Relaxed structures: Ti4CuZn

The outermost plane of Cu on both faces of a (110) film of Ti4CuZn was replaced by Ni, Ag or Au. The film has 30 atoms in its cell. They relaxed, at the in-plane lattice that an earlier step gave it.

A (110) film of Ti4CuZn, about 10 Å thick, relaxed in PBEsol:
30
Lattice="10.8713 0 0 0 4.103 0 0 0 21.2059" pbc="T T F"
Zn 5.436 0 6.534
Ti 1.614 0 6.581
Ti 9.258 0 6.581
Ti 3.579 2.051 6.571
Ti 7.292 2.051 6.571
Cu 0 2.051 6.697
Ti 3.603 0 8.497
Ti 7.269 0 8.497
Zn 5.436 2.051 8.532
Cu 0 0 8.601
Ti 1.722 2.051 8.572
Ti 9.15 2.051 8.572
Ti 1.753 0 10.603
Zn 5.436 0 10.603
Ti 9.118 0 10.603
Cu 0 2.051 10.603
Ti 3.629 2.051 10.603
Ti 7.242 2.051 10.603
Cu 0 0 12.605
Ti 1.722 2.051 12.634
Ti 9.15 2.051 12.634
Ti 3.603 0 12.709
Ti 7.269 0 12.709
Zn 5.436 2.051 12.674
Cu 0 2.051 14.509
Ti 1.614 0 14.625
Ti 9.258 0 14.625
Ti 3.579 2.051 14.635
Ti 7.292 2.051 14.635
Zn 5.436 0 14.672

A (110) film of Ti4CuZn, about 10 Å thick, relaxed in r2SCAN:
30
Lattice="10.8713 0 0 0 4.103 0 0 0 21.2059" pbc="T T F"
Ti 1.611 0 6.52
Zn 5.436 0 6.45
Ti 9.26 0 6.52
Ti 3.598 2.051 6.491
Ti 7.273 2.051 6.491
Cu 0 2.051 6.635
Ti 3.617 0 8.464
Ti 7.254 0 8.464
Ti 1.727 2.051 8.538
Zn 5.436 2.051 8.487
Ti 9.145 2.051 8.538
Cu 0 0 8.553
Ti 1.753 0 10.603
Zn 5.436 0 10.603
Ti 9.118 0 10.603
Cu 0 2.051 10.603
Ti 3.64 2.051 10.603
Ti 7.231 2.051 10.603
Cu 0 0 12.653
Ti 3.617 0 12.742
Ti 7.254 0 12.742
Ti 1.727 2.051 12.668
Zn 5.436 2.051 12.718
Ti 9.145 2.051 12.668
Cu 0 2.051 14.571
Ti 1.611 0 14.686
Ti 9.26 0 14.686
Ti 3.598 2.051 14.715
Ti 7.273 2.051 14.715
Zn 5.436 0 14.755

A (110) film of Ti4CuZn, about 10 Å thick, with Ni for the outermost Cu, spin-polarized, relaxed in PBEsol:
30
Lattice="10.8713 0 0 0 4.103 0 0 0 21.1353" pbc="T T F"
Ti 1.52 0 6.533
Zn 5.436 0 6.496
Ti 9.351 0 6.533
Ti 3.522 2.051 6.511
Ti 7.349 2.051 6.511
Ni 0 2.051 6.79
Ti 3.592 0 8.442
Ti 7.28 0 8.442
Ti 1.71 2.051 8.545
Zn 5.436 2.051 8.461
Ti 9.161 2.051 8.545
Cu 0 0 8.617
Ti 1.778 0 10.568
Zn 5.436 0 10.568
Ti 9.094 0 10.568
Cu 0 2.051 10.568
Ti 3.648 2.051 10.568
Ti 7.224 2.051 10.568
Cu 0 0 12.518
Ti 1.71 2.051 12.59
Ti 9.161 2.051 12.59
Ti 3.592 0 12.693
Ti 7.28 0 12.693
Zn 5.436 2.051 12.674
Ni 0 2.051 14.346
Ti 1.52 0 14.603
Zn 5.436 0 14.639
Ti 9.351 0 14.603
Ti 3.522 2.051 14.624
Ti 7.349 2.051 14.624

A (110) film of Ti4CuZn, about 10 Å thick, with Ni for the outermost Cu, spin-polarized, relaxed in r2SCAN (doubtful):
30
Lattice="10.8713 0 0 0 4.103 0 0 0 21.1353" pbc="T T F"
Ti 1.549 0 6.446
Zn 5.436 0 6.439
Ti 9.322 0 6.446
Ti 3.523 2.051 6.395
Ti 7.348 2.051 6.395
Ni 0 2.051 6.753
Ti 3.608 0 8.423
Ti 7.264 0 8.423
Zn 5.436 2.051 8.426
Ti 1.716 2.051 8.506
Ti 9.156 2.051 8.506
Cu 0 0 8.569
Ti 1.763 0 10.568
Zn 5.436 0 10.568
Ti 9.108 0 10.568
Cu 0 2.051 10.568
Ti 3.648 2.051 10.568
Ti 7.224 2.051 10.568
Cu 0 0 12.567
Ti 1.716 2.051 12.63
Ti 9.156 2.051 12.63
Ti 3.608 0 12.713
Ti 7.264 0 12.713
Zn 5.436 2.051 12.71
Ni 0 2.051 14.383
Ti 1.549 0 14.69
Zn 5.436 0 14.696
Ti 9.322 0 14.69
Ti 3.523 2.051 14.74
Ti 7.348 2.051 14.74

A (110) film of Ti4CuZn, about 10 Å thick, with Ag for the outermost Cu, spin-polarized, relaxed in PBEsol:
30
Lattice="10.8713 0 0 0 4.103 0 0 0 21.1353" pbc="T T F"
Ag 0 2.051 6.401
Ti 1.829 0 6.492
Zn 5.436 0 6.497
Ti 9.042 0 6.492
Ti 3.646 2.051 6.521
Ti 7.225 2.051 6.521
Cu 0 0 8.523
Ti 3.631 0 8.505
Ti 7.24 0 8.505
Ti 1.739 2.051 8.511
Zn 5.436 2.051 8.539
Ti 9.132 2.051 8.511
Ti 1.711 0 10.568
Zn 5.436 0 10.568
Ti 9.161 0 10.568
Cu 0 2.051 10.568
Ti 3.6 2.051 10.568
Ti 7.271 2.051 10.568
Cu 0 0 12.612
Ti 3.631 0 12.631
Ti 7.24 0 12.631
Ti 1.739 2.051 12.624
Zn 5.436 2.051 12.596
Ti 9.132 2.051 12.624
Ti 1.829 0 14.643
Zn 5.436 0 14.638
Ti 9.042 0 14.643
Ti 3.646 2.051 14.614
Ti 7.225 2.051 14.614
Ag 0 2.051 14.735

A (110) film of Ti4CuZn, about 10 Å thick, with Ag for the outermost Cu, spin-polarized, relaxed in r2SCAN (doubtful):
30
Lattice="10.8713 0 0 0 4.103 0 0 0 21.1353" pbc="T T F"
Ag 0 2.051 6.346
Ti 1.867 0 6.398
Ti 9.004 0 6.398
Ti 3.667 2.051 6.353
Ti 7.204 2.051 6.353
Zn 5.436 0 6.46
Cu 0 0 8.532
Ti 3.643 0 8.467
Ti 7.229 0 8.467
Ti 1.762 2.051 8.468
Zn 5.436 2.051 8.457
Ti 9.109 2.051 8.468
Ti 1.715 0 10.568
Zn 5.436 0 10.568
Ti 9.157 0 10.568
Cu 0 2.051 10.568
Ti 3.617 2.051 10.568
Ti 7.254 2.051 10.568
Cu 0 0 12.603
Ti 3.643 0 12.668
Ti 7.229 0 12.668
Ti 1.762 2.051 12.667
Zn 5.436 2.051 12.678
Ti 9.109 2.051 12.667
Ti 1.867 0 14.738
Zn 5.436 0 14.676
Ti 9.004 0 14.738
Ag 0 2.051 14.789
Ti 3.667 2.051 14.782
Ti 7.204 2.051 14.782

A (110) film of Ti4CuZn, about 10 Å thick, with Au for the outermost Cu, spin-polarized, relaxed in PBEsol:
30
Lattice="10.8713 0 0 0 4.103 0 0 0 21.1353" pbc="T T F"
Ti 1.751 0 6.471
Zn 5.436 0 6.475
Ti 9.12 0 6.471
Au 0 2.051 6.524
Ti 3.612 2.051 6.496
Ti 7.259 2.051 6.496
Ti 3.632 0 8.472
Ti 7.239 0 8.472
Ti 1.759 2.051 8.538
Zn 5.436 2.051 8.498
Ti 9.112 2.051 8.538
Cu 0 0 8.579
Ti 1.746 0 10.568
Zn 5.436 0 10.568
Ti 9.125 0 10.568
Cu 0 2.051 10.568
Ti 3.641 2.051 10.568
Ti 7.23 2.051 10.568
Cu 0 0 12.556
Ti 1.759 2.051 12.597
Zn 5.436 2.051 12.637
Ti 9.112 2.051 12.597
Ti 3.632 0 12.663
Ti 7.239 0 12.663
Au 0 2.051 14.611
Ti 3.612 2.051 14.639
Ti 7.259 2.051 14.639
Ti 1.751 0 14.665
Zn 5.436 0 14.661
Ti 9.12 0 14.665

A (110) film of Ti4CuZn, about 10 Å thick, with Au for the outermost Cu, spin-polarized, relaxed in r2SCAN (doubtful):
30
Lattice="10.8713 0 0 0 4.103 0 0 0 21.1353" pbc="T T F"
Ti 3.638 2.051 6.344
Ti 7.234 2.051 6.344
Ti 1.793 0 6.371
Zn 5.436 0 6.433
Ti 9.078 0 6.371
Au 0 2.051 6.467
Ti 3.642 0 8.44
Ti 7.229 0 8.44
Zn 5.436 2.051 8.439
Ti 1.773 2.051 8.487
Ti 9.099 2.051 8.487
Cu 0 0 8.574
Ti 1.739 0 10.568
Zn 5.436 0 10.568
Ti 9.133 0 10.568
Cu 0 2.051 10.568
Ti 3.644 2.051 10.568
Ti 7.228 2.051 10.568
Cu 0 0 12.562
Ti 1.773 2.051 12.648
Ti 9.099 2.051 12.648
Ti 3.642 0 12.695
Ti 7.229 0 12.695
Zn 5.436 2.051 12.696
Zn 5.436 0 14.702
Au 0 2.051 14.669
Ti 1.793 0 14.765
Ti 9.078 0 14.765
Ti 3.638 2.051 14.791
Ti 7.234 2.051 14.791
